Relaxed structures: Cu2AsSe2S

Films of Cu2AsSe2S with (010) faces were cut to different thicknesses. Each has the bulk's composition, and bare surfaces. Indices refer to the conventional cell of the ordered crystal (Cmc21). The in-plane lattice was held at the bulk's, and all atoms relaxed.

Cu2AsSe2S (Cmc21), relaxed in PBEsol:
{"group": "Cmc2_1", "cell": {"a": 11.135, "b": 7.327, "c": 6.266}, "sites": [["As", "4a", 0, 0.3171, 0.0038], ["Cu", "8b", 0.1677, 0.159, 0.4993], ["S", "4a", 0, 0.2648, 0.3571], ["Se", "8b", 0.1752, 0.148, 0.874]]}

The (010) surface of Cu2AsSe2S (Cmc21), 3.7 Å film, relaxed in r2SCAN:
12
Lattice="11.1908 0 0 0 6.3051 0 0 0 14.4953" pbc="T T F"
Se 1.827 5.455 6.5
Se 9.364 5.455 6.5
S 0 2.097 6.594
As 5.595 3.302 6.727
Cu 1.809 3.219 7.12
Cu 9.382 3.219 7.12
Cu 3.786 0.066 7.375
Cu 7.405 0.066 7.375
As 0 0.149 7.768
S 5.595 5.25 7.901
Se 3.769 2.302 7.995
Se 7.422 2.302 7.995

The (010) surface of Cu2AsSe2S (Cmc21), 3.7 Å film, relaxed in PBEsol:
12
Lattice="11.1349 0 0 0 6.2664 0 0 0 14.4953" pbc="T T F"
Se 1.817 5.422 6.514
Se 9.318 5.422 6.514
S 0 2.085 6.593
As 5.567 3.285 6.698
Cu 1.795 3.196 7.124
Cu 9.34 3.196 7.124
Cu 3.772 0.063 7.371
Cu 7.363 0.063 7.371
As 0 0.151 7.797
S 5.567 5.218 7.902
Se 3.75 2.289 7.982
Se 7.385 2.289 7.982

The (010) surface of Cu2AsSe2S (Cmc21), 7.3 Å film, relaxed in r2SCAN:
24
Lattice="11.1908 0 0 0 6.3051 0 0 0 18.1588" pbc="T T F"
S 0 2.155 6.588
Se 1.831 5.531 6.609
Se 9.36 5.531 6.609
As 5.595 3.115 6.663
S 5.595 5.317 6.913
Cu 1.763 3.299 7.205
Cu 9.428 3.299 7.205
As 0 0.247 7.82
Cu 3.759 6.212 7.84
Cu 7.432 6.212 7.84
Se 3.708 2.287 8.036
Se 7.483 2.287 8.036
Se 3.708 5.44 10.123
Se 7.483 5.44 10.123
Cu 3.759 3.059 10.318
Cu 7.432 3.059 10.318
As 0 3.4 10.339
Cu 1.763 0.147 10.953
Cu 9.428 0.147 10.953
S 5.595 2.165 11.246
Se 1.831 2.378 11.55
Se 9.36 2.378 11.55
As 5.595 6.267 11.496
S 0 5.308 11.571

The (010) surface of Cu2AsSe2S (Cmc21), 7.3 Å film, relaxed in PBEsol:
24
Lattice="11.1349 0 0 0 6.2664 0 0 0 18.1588" pbc="T T F"
S 0 2.062 6.635
As 5.567 3.144 6.672
Se 1.818 5.464 6.745
Se 9.317 5.464 6.745
S 5.567 5.359 6.909
Cu 1.703 3.239 7.294
Cu 9.431 3.239 7.294
Cu 3.759 6.213 7.861
Cu 7.376 6.213 7.861
As 0 0.223 7.974
Se 3.702 2.297 8.056
Se 7.433 2.297 8.056
Se 3.702 5.43 10.103
Se 7.433 5.43 10.103
As 0 3.356 10.185
Cu 3.759 3.08 10.298
Cu 7.376 3.08 10.298
Cu 1.703 0.106 10.865
Cu 9.431 0.106 10.865
S 5.567 2.226 11.25
Se 1.818 2.33 11.414
Se 9.317 2.33 11.414
As 5.567 0.011 11.487
S 0 5.195 11.524

The (010) surface of Cu2AsSe2S (Cmc21), 11.0 Å film, relaxed in r2SCAN:
36
Lattice="11.1908 0 0 0 6.3051 0 0 0 21.8222" pbc="T T F"
S 0 2.295 6.4
Se 1.845 5.609 6.603
Se 9.346 5.609 6.603
As 5.595 3.142 6.751
S 5.595 5.332 7.061
Cu 1.761 3.361 7.165
Cu 9.429 3.361 7.165
As 0 0.427 7.717
Cu 3.723 6.224 7.935
Cu 7.467 6.224 7.935
Se 3.659 2.308 8.074
Se 7.532 2.308 8.074
Se 3.711 5.407 10.218
Se 7.48 5.407 10.218
Cu 3.765 3.033 10.35
Cu 7.425 3.033 10.35
As 0 3.053 10.276
S 0 5.256 10.589
S 5.595 2.103 11.233
Cu 1.83 6.186 11.472
As 5.595 6.206 11.546
Cu 9.361 6.186 11.472
Se 1.884 2.255 11.604
Se 9.307 2.255 11.604
Se 1.937 5.46 13.749
Se 9.254 5.46 13.749
Cu 1.872 3.071 13.887
Cu 9.319 3.071 13.887
As 5.595 3.579 14.106
Cu 3.834 0.208 14.657
Cu 7.357 0.208 14.657
S 0 2.18 14.761
As 0 6.295 15.071
Se 3.75 2.456 15.219
Se 7.44 2.456 15.219
S 5.595 5.447 15.423

The (010) surface of Cu2AsSe2S (Cmc21), 11.0 Å film, relaxed in PBEsol:
36
Lattice="11.1349 0 0 0 6.2664 0 0 0 21.8222" pbc="T T F"
S 0 2.272 6.477
As 5.567 3.139 6.841
Se 1.826 5.569 6.793
Se 9.309 5.569 6.793
S 5.567 5.34 7.148
Cu 1.718 3.323 7.315
Cu 9.417 3.323 7.315
As 0 0.46 7.904
Cu 3.726 6.199 8.041
Cu 7.409 6.199 8.041
Se 3.644 2.297 8.166
Se 7.491 2.297 8.166
As 0 3.009 10.155
Se 3.709 5.353 10.278
Se 7.426 5.353 10.278
Cu 3.782 3.008 10.415
Cu 7.353 3.008 10.415
S 0 5.234 10.467
S 5.567 2.101 11.355
Cu 1.785 6.141 11.407
Cu 9.35 6.141 11.407
Se 1.858 2.22 11.544
Se 9.277 2.22 11.544
As 5.567 6.142 11.667
Se 1.924 5.43 13.656
Se 9.211 5.43 13.656
Cu 1.841 3.066 13.782
Cu 9.294 3.066 13.782
As 5.567 3.593 13.918
Cu 3.85 0.189 14.507
Cu 7.285 0.189 14.507
S 0 2.207 14.674
As 0 0.006 14.981
Se 3.742 2.436 15.029
Se 7.393 2.436 15.029
S 5.567 5.405 15.345
